Relaxed structures: CrSb2

In CrSb2, the spins of the Cr atoms were started parallel, alternating in sign from one plane of Cr to the next, or absent. The atoms, the lattice and the sizes of the moments relaxed in each state.

CrSb2 (I4/mcm), spins ferromagnetic, relaxed in PBE (Quantum ESPRESSO):
{"group": "I4/mcm", "cell": {"a": 6.545, "c": 5.773}, "sites": [["Cr", "4a", 0, 0, 0.25], ["Sb", "8h", 0.1592, 0.3408, 0]]}

CrSb2 (started in I4/mcm), spins alternating (001) planes, relaxed in PBE (Quantum ESPRESSO):
{"group": "P4/nbm", "origin": 2, "cell": {"a": 6.574, "c": 5.994}, "sites": [["Cr", "2a", 0.25, 0.25, 0], ["Cr", "2b", 0.25, 0.25, 0.5], ["Sb", "8m", 0.0929, 0.5929, 0.7497]]}

CrSb2 (I4/mcm), spins alternating (100) planes, relaxed in PBE (Quantum ESPRESSO):
{"group": "I4/mcm", "cell": {"a": 6.515, "c": 5.702}, "sites": [["Cr", "4a", 0, 0, 0.25], ["Sb", "8h", 0.1597, 0.3403, 0.5]]}

CrSb2 (started in I4/mcm), spins alternating (110) planes, relaxed in PBE (Quantum ESPRESSO):
{"group": "Fmmm", "cell": {"a": 5.748, "b": 9.295, "c": 9.297}, "sites": [["Cr", "8f", 0.25, 0.25, 0.25], ["Sb", "8h", 0, 0.1593, 0], ["Sb", "8i", 0, 0, 0.3403]]}
